Relaxed structures from a DFT study of SiGe (F-43m) with Bi on 0.926% of the Ge sites (2.2×10²⁰ cm⁻³); ordered alloy, periodic array of neutral dopants, at the undoped r2SCAN lattice

They can include metastable forms, forms that only their symmetry keeps from distorting, and reference structures, such as a clean host or a free molecule. Many lattices were held, and may come from another functional.

A doped cell (1 Bi, 107 Ge and 108 Si atoms), relaxed in r2SCAN on the undoped crystal's lattice:
216
Lattice="16.6404 0 0 0 16.6404 0 0 0 16.6404" pbc="T T T"
Bi 0 0 0
Ge 5.558 0 0
Ge 11.083 0 0
Ge 8.32 2.774 0
Ge 13.825 2.815 0.013
Ge 0 5.558 0
Ge 11.078 5.562 0.002
Ge 2.774 8.32 0
Ge 8.32 8.32 0
Ge 13.867 8.32 0
Ge 0 11.083 0
Ge 5.562 11.078 0.002
Ge 2.815 13.825 0.013
Ge 8.32 13.867 0
Si 6.937 1.389 1.389
Si 12.467 1.386 1.386
Si 4.186 4.186 1.394
Si 9.703 4.163 1.387
Si 15.254 4.174 1.386
Si 1.389 6.937 1.389
Si 6.94 6.94 1.389
Si 12.478 6.937 1.387
Si 4.163 9.703 1.387
Si 9.7 9.7 1.389
Si 15.251 9.703 1.389
Si 1.386 12.467 1.386
Si 6.937 12.478 1.387
Si 12.455 12.455 1.394
Si 4.174 15.254 1.386
Si 9.703 15.251 1.389
Si 1.522 1.522 1.522
Si 15.118 15.118 1.522
Ge 8.32 0 2.774
Ge 13.825 0.013 2.815
Ge 5.554 2.777 2.777
Ge 11.089 2.777 2.777
Ge 16.627 2.815 2.815
Ge 8.321 5.549 2.776
Ge 2.777 5.554 2.777
Ge 13.863 5.551 2.777
Ge 0 8.32 2.774
Ge 5.549 8.321 2.776
Ge 11.091 8.32 2.776
Ge 2.777 11.089 2.777
Ge 8.32 11.091 2.776
Ge 13.863 11.087 2.777
Ge 0.013 13.825 2.815
Ge 5.551 13.863 2.777
Ge 11.087 13.863 2.777
Ge 2.815 16.627 2.815
Si 4.186 1.394 4.186
Si 9.703 1.387 4.163
Si 15.254 1.386 4.174
Si 1.394 4.186 4.186
Si 6.937 4.164 4.164
Si 12.48 4.161 4.161
Si 4.164 6.937 4.164
Si 9.706 6.934 4.163
Si 15.253 6.937 4.163
Si 1.387 9.703 4.163
Si 6.934 9.706 4.163
Si 12.477 9.703 4.164
Si 4.161 12.48 4.161
Si 9.703 12.477 4.164
Si 15.247 12.455 4.186
Si 12.455 15.247 4.186
Si 1.386 15.254 4.174
Si 6.937 15.253 4.163
Ge 8.321 2.776 5.549
Ge 5.547 5.547 5.547
Ge 11.094 5.547 5.547
Ge 2.776 8.321 5.549
Ge 8.32 8.32 5.55
Ge 13.865 8.32 5.549
Ge 5.547 11.094 5.547
Ge 11.093 11.093 5.547
Ge 8.32 13.865 5.549
Ge 0 0 5.558
Ge 11.078 0.002 5.562
Ge 2.777 2.777 5.554
Ge 13.863 2.777 5.551
Ge 16.638 5.562 5.562
Ge 0.002 11.078 5.562
Ge 2.777 13.863 5.551
Ge 13.863 13.863 5.554
Ge 5.562 16.638 5.562
Si 1.389 1.389 6.937
Si 6.94 1.389 6.94
Si 12.478 1.387 6.937
Si 4.164 4.164 6.937
Si 9.706 4.163 6.934
Si 15.253 4.163 6.937
Si 1.389 6.94 6.94
Si 6.934 6.934 6.934
Si 12.478 6.934 6.934
Si 4.163 9.706 6.934
Si 9.707 9.707 6.934
Si 15.251 9.7 6.94
Si 1.387 12.478 6.937
Si 6.934 12.478 6.934
Si 12.477 12.477 6.937
Si 4.163 15.253 6.937
Si 9.7 15.251 6.94
Si 15.251 15.251 6.937
Ge 2.774 0 8.32
Ge 8.32 0 8.32
Ge 13.867 0 8.32
Ge 0 2.774 8.32
Ge 5.549 2.776 8.321
Ge 11.091 2.776 8.32
Ge 2.776 5.549 8.321
Ge 8.32 5.55 8.32
Ge 13.865 5.549 8.32
Ge 0 8.32 8.32
Ge 5.55 8.32 8.32
Ge 11.09 8.32 8.32
Ge 2.776 11.091 8.32
Ge 8.32 11.09 8.32
Ge 13.865 11.091 8.321
Ge 0 13.867 8.32
Ge 5.549 13.865 8.32
Ge 11.091 13.865 8.321
Si 4.163 1.387 9.703
Si 9.7 1.389 9.7
Si 15.251 1.389 9.703
Si 1.387 4.163 9.703
Si 6.934 4.163 9.706
Si 12.477 4.164 9.703
Si 4.163 6.934 9.706
Si 9.707 6.934 9.707
Si 15.251 6.94 9.7
Si 1.389 9.7 9.7
Si 6.934 9.707 9.707
Si 12.478 9.706 9.706
Si 4.164 12.477 9.703
Si 9.706 12.478 9.706
Si 15.253 12.478 9.703
Si 1.389 15.251 9.703
Si 6.94 15.251 9.7
Si 12.478 15.253 9.703
Ge 0 0 11.083
Ge 5.562 0.002 11.078
Ge 2.777 2.777 11.089
Ge 8.32 2.776 11.091
Ge 13.863 2.777 11.087
Ge 5.547 5.547 11.094
Ge 11.093 5.547 11.093
Ge 0.002 5.562 11.078
Ge 2.776 8.32 11.091
Ge 8.32 8.32 11.09
Ge 13.865 8.321 11.091
Ge 5.547 11.093 11.093
Ge 11.094 11.094 11.094
Ge 16.638 11.078 11.078
Ge 2.777 13.863 11.087
Ge 8.321 13.865 11.091
Ge 13.863 13.863 11.089
Ge 11.078 16.638 11.078
Si 1.386 1.386 12.467
Si 6.937 1.387 12.478
Si 12.455 1.394 12.455
Si 4.161 4.161 12.48
Si 9.703 4.164 12.477
Si 15.247 4.186 12.455
Si 1.387 6.937 12.478
Si 6.934 6.934 12.478
Si 12.477 6.937 12.477
Si 4.164 9.703 12.477
Si 9.706 9.706 12.478
Si 15.253 9.703 12.478
Si 1.394 12.455 12.455
Si 6.937 12.477 12.477
Si 12.48 12.48 12.48
Si 4.186 15.247 12.455
Si 9.703 15.253 12.478
Si 15.254 15.254 12.467
Ge 2.815 0.013 13.825
Ge 0.013 2.815 13.825
Ge 16.627 13.825 13.825
Ge 13.825 16.627 13.825
Ge 8.32 0 13.867
Ge 5.551 2.777 13.863
Ge 11.087 2.777 13.863
Ge 8.32 5.549 13.865
Ge 2.777 5.551 13.863
Ge 13.863 5.554 13.863
Ge 0 8.32 13.867
Ge 5.549 8.32 13.865
Ge 11.091 8.321 13.865
Ge 2.777 11.087 13.863
Ge 8.321 11.091 13.865
Ge 13.863 11.089 13.863
Ge 5.554 13.863 13.863
Ge 11.089 13.863 13.863
Si 15.118 1.522 15.118
Si 1.522 15.118 15.118
Si 12.455 4.186 15.247
Si 4.186 12.455 15.247
Si 4.174 1.386 15.254
Si 9.703 1.389 15.251
Si 1.386 4.174 15.254
Si 6.937 4.163 15.253
Si 4.163 6.937 15.253
Si 9.7 6.94 15.251
Si 15.251 6.937 15.251
Si 1.389 9.703 15.251
Si 6.94 9.7 15.251
Si 12.478 9.703 15.253
Si 9.703 12.478 15.253
Si 15.254 12.467 15.254
Si 6.937 15.251 15.251
Si 12.467 15.254 15.254
Ge 2.815 2.815 16.627
Ge 5.562 5.562 16.638
Ge 11.078 11.078 16.638
Ge 13.825 13.825 16.627
